Relaxed structures: SbPO4

Films of SbPO4 with (010) faces were cut to different thicknesses. Each has the bulk's composition, and bare surfaces. Indices refer to the conventional cell of the ordered crystal (P21/m). The in-plane lattice was held at the bulk's, and all atoms relaxed.

SbPO4 (P21/m), relaxed in PBEsol:
{"group": "P2_1/m", "cell": {"a": 4.731, "b": 7.29, "c": 4.732, "beta": 92.78}, "sites": [["O", "2e", 0.2964, 0.25, 0.6432], ["O", "2e", 0.3459, 0.75, 0.7216], ["O", "4f", 0.1755, 0.0872, 0.166], ["P", "2e", 0.336, 0.25, 0.3249], ["Sb", "2e", 0.1036, 0.75, 0.1106]]}

The (010) surface of SbPO4 (P21/m), 7.3 Å film, relaxed in PBEsol:
12
Lattice="4.7326 -0.0002 0 -0.2294 4.7252 0 0 0 19.0191" pbc="T T F"
O 3.655 3.833 6.637
Sb 0.408 0.427 7.761
P 2.971 3.116 7.833
O 3.256 1.615 7.918
O 1.458 3.328 7.919
O 3.731 3.913 9.014
O 0.772 0.812 10.005
O 3.045 1.397 11.101
O 1.248 3.11 11.101
P 1.532 1.609 11.186
Sb 4.095 4.297 11.258
O 0.848 0.892 12.382

The (010) surface of SbPO4 (P21/m), 10.9 Å film, relaxed in PBEsol:
18
Lattice="4.7326 -0.0002 0 -0.2294 4.7252 0 0 0 22.6642" pbc="T T F"
O 3.724 3.886 6.569
Sb 0.443 0.445 7.755
O 3.305 1.651 7.834
P 3.027 3.155 7.755
O 1.512 3.36 7.836
O 3.768 3.931 8.95
O 0.791 0.82 10.142
O 3.024 1.375 11.332
P 1.51 1.577 11.332
O 1.227 3.079 11.332
Sb 4.024 4.211 11.332
O 0.791 0.82 12.522
O 3.768 3.931 13.714
O 3.305 1.651 14.83
O 1.512 3.36 14.829
Sb 0.443 0.445 14.91
P 3.027 3.155 14.909
O 3.724 3.886 16.095

The (010) surface of SbPO4 (P21/m), 14.6 Å film, relaxed in PBEsol:
24
Lattice="4.7326 -0.0002 0 -0.2294 4.7252 0 0 0 26.3092" pbc="T T F"
O 3.611 3.786 6.603
Sb 0.349 0.366 7.758
P 2.924 3.065 7.798
O 3.205 1.563 7.885
O 1.41 3.273 7.887
O 3.677 3.854 8.982
O 0.711 0.757 10.063
O 2.967 1.334 11.208
P 1.452 1.537 11.235
O 1.169 3.039 11.209
Sb 3.979 4.184 11.305
O 0.754 0.803 12.437
O 3.749 3.922 13.873
Sb 0.524 0.541 15.004
O 3.335 1.686 15.1
P 3.051 3.188 15.075
O 1.537 3.391 15.101
O 3.793 3.968 16.246
O 0.827 0.871 17.327
O 3.093 1.452 18.423
O 1.298 3.162 18.425
P 1.579 1.66 18.512
Sb 4.154 4.359 18.552
O 0.892 0.939 19.707

The (010) surface of SbPO4 (P21/m), 18.2 Å film, relaxed in PBEsol:
30
Lattice="4.7326 -0.0002 0 -0.2294 4.7252 0 0 0 29.9543" pbc="T T F"
O 3.684 3.853 6.587
Sb 0.415 0.425 7.754
P 2.994 3.129 7.779
O 3.274 1.626 7.863
O 1.479 3.336 7.865
O 3.743 3.913 8.967
O 0.772 0.812 10.089
O 3.019 1.384 11.253
P 1.504 1.583 11.269
O 1.219 3.085 11.253
Sb 4.028 4.226 11.31
O 0.8 0.84 12.467
O 3.79 3.943 13.792
Sb 0.526 0.523 14.977
O 3.351 1.682 14.977
P 3.07 3.186 14.977
O 1.555 3.387 14.977
O 3.79 3.943 16.162
O 0.8 0.84 17.487
Sb 4.028 4.226 18.644
O 3.019 1.384 18.702
P 1.504 1.583 18.686
O 1.219 3.085 18.702
O 0.772 0.812 19.865
O 3.743 3.913 20.988
O 3.274 1.626 22.091
O 1.479 3.336 22.089
Sb 0.415 0.425 22.201
P 2.994 3.129 22.176
O 3.684 3.853 23.368
